Relaxed structures: GaAl7N8

In GaAl7N8, every Ga atom was replaced by B, Sc or In. Each began in the structure of GaAl7N8, and the atoms and the lattice relaxed within its symmetry.

GaAl7N8 (Cm), relaxed in PBEsol (VASP):
{"group": "Cm", "cell": {"a": 20.769, "b": 3.122, "c": 5.405, "beta": 105.07}, "sites": [["Al", "2a", 0.0009, 0.5, 0.1683], ["Al", "2a", 0.0012, 0, 0.6674], ["Al", "2a", 0.1249, 0.5, 0.9584], ["Al", "2a", 0.1254, 0, 0.4587], ["Al", "2a", 0.2492, 0.5, 0.4145], ["Al", "2a", 0.2496, 0, 0.9174], ["Al", "2a", 0.3751, 0.5, 0.208], ["Ga", "2a", 0.3748, 0, 0.7082], ["N", "2a", 0.0301, 0.5, 0.8638], ["N", "2a", 0.0306, 0, 0.3637], ["N", "2a", 0.1545, 0.5, 0.3205], ["N", "2a", 0.1546, 0, 0.822], ["N", "2a", 0.2771, 0, 0.6104], ["N", "2a", 0.2799, 0.5, 0.113], ["N", "2a", 0.4058, 0, 0.0789], ["N", "2a", 0.4066, 0.5, 0.5668]]}

BAl7N8 (Cm), unstable to distortion according to a learned potential, relaxed in PBEsol (VASP):
{"group": "Cm", "cell": {"a": 20.219, "b": 3.057, "c": 5.295, "beta": 104.88}, "sites": [["Al", "2a", 0.1239, 0, 0.7905], ["Al", "2a", 0.1274, 0.5, 0.2941], ["Al", "2a", 0.2526, 0, 0.5879], ["Al", "2a", 0.2564, 0.5, 0.0843], ["Al", "2a", 0.3749, 0.5, 0.5463], ["Al", "2a", 0.4963, 0.5, 0.3236], ["Al", "2a", 0.4973, 0, 0.8413], ["B", "2a", 0.3707, 0, 0.0229], ["N", "2a", 0.0258, 0, 0.6931], ["N", "2a", 0.031, 0.5, 0.2009], ["N", "2a", 0.1565, 0, 0.4933], ["N", "2a", 0.158, 0.5, 0.9866], ["N", "2a", 0.2798, 0.5, 0.4457], ["N", "2a", 0.2907, 0, 0.9529], ["N", "2a", 0.3984, 0.5, 0.2068], ["N", "2a", 0.4003, 0, 0.7698]]}

ScAl7N8 (Cm), relaxed in PBEsol (VASP):
{"group": "Cm", "cell": {"a": 20.855, "b": 3.157, "c": 5.488, "beta": 105.15}, "sites": [["Al", "2a", 0.0023, 0.5, 0.1749], ["Al", "2a", 0.0031, 0, 0.6655], ["Al", "2a", 0.1238, 0.5, 0.958], ["Al", "2a", 0.1266, 0, 0.4593], ["Al", "2a", 0.247, 0.5, 0.4101], ["Al", "2a", 0.2483, 0, 0.9169], ["Al", "2a", 0.376, 0.5, 0.21], ["N", "2a", 0.0289, 0.5, 0.8644], ["N", "2a", 0.0322, 0, 0.3653], ["N", "2a", 0.1529, 0.5, 0.316], ["N", "2a", 0.1532, 0, 0.8224], ["N", "2a", 0.2723, 0, 0.605], ["N", "2a", 0.2795, 0.5, 0.1123], ["N", "2a", 0.4076, 0, 0.094], ["N", "2a", 0.41, 0.5, 0.5567], ["Sc", "2a", 0.3764, 0, 0.7092]]}

InAl7N8 (Cm), relaxed in PBEsol (VASP):
{"group": "Cm", "cell": {"a": 21.1, "b": 3.158, "c": 5.487, "beta": 105.01}, "sites": [["Al", "2a", 0.003, 0.5, 0.1747], ["Al", "2a", 0.0041, 0, 0.6672], ["Al", "2a", 0.1237, 0.5, 0.9579], ["Al", "2a", 0.1262, 0, 0.4591], ["Al", "2a", 0.2453, 0.5, 0.4068], ["Al", "2a", 0.2474, 0, 0.918], ["Al", "2a", 0.3762, 0.5, 0.2098], ["In", "2a", 0.3738, 0, 0.7078], ["N", "2a", 0.0304, 0.5, 0.866], ["N", "2a", 0.0331, 0, 0.3659], ["N", "2a", 0.1528, 0.5, 0.3159], ["N", "2a", 0.1535, 0, 0.8234], ["N", "2a", 0.2689, 0, 0.6018], ["N", "2a", 0.28, 0.5, 0.1134], ["N", "2a", 0.4088, 0, 0.1008], ["N", "2a", 0.4127, 0.5, 0.5516]]}

InAl7N8 (Cm), held on the lattice of GaAl7N8, relaxed in PBEsol (VASP):
{"group": "Cm", "cell": {"a": 20.769, "b": 3.122, "c": 5.405, "beta": 105.07}, "sites": [["Al", "2a", 0.0032, 0.5, 0.1752], ["Al", "2a", 0.0044, 0, 0.6678], ["Al", "2a", 0.1236, 0.5, 0.9578], ["Al", "2a", 0.1265, 0, 0.4595], ["Al", "2a", 0.2454, 0.5, 0.4062], ["Al", "2a", 0.2474, 0, 0.9185], ["Al", "2a", 0.3762, 0.5, 0.209], ["In", "2a", 0.3736, 0, 0.7076], ["N", "2a", 0.0302, 0.5, 0.8659], ["N", "2a", 0.0332, 0, 0.3657], ["N", "2a", 0.1526, 0.5, 0.3159], ["N", "2a", 0.1534, 0, 0.8239], ["N", "2a", 0.2684, 0, 0.601], ["N", "2a", 0.2801, 0.5, 0.1129], ["N", "2a", 0.4089, 0, 0.1014], ["N", "2a", 0.4128, 0.5, 0.5518]]}
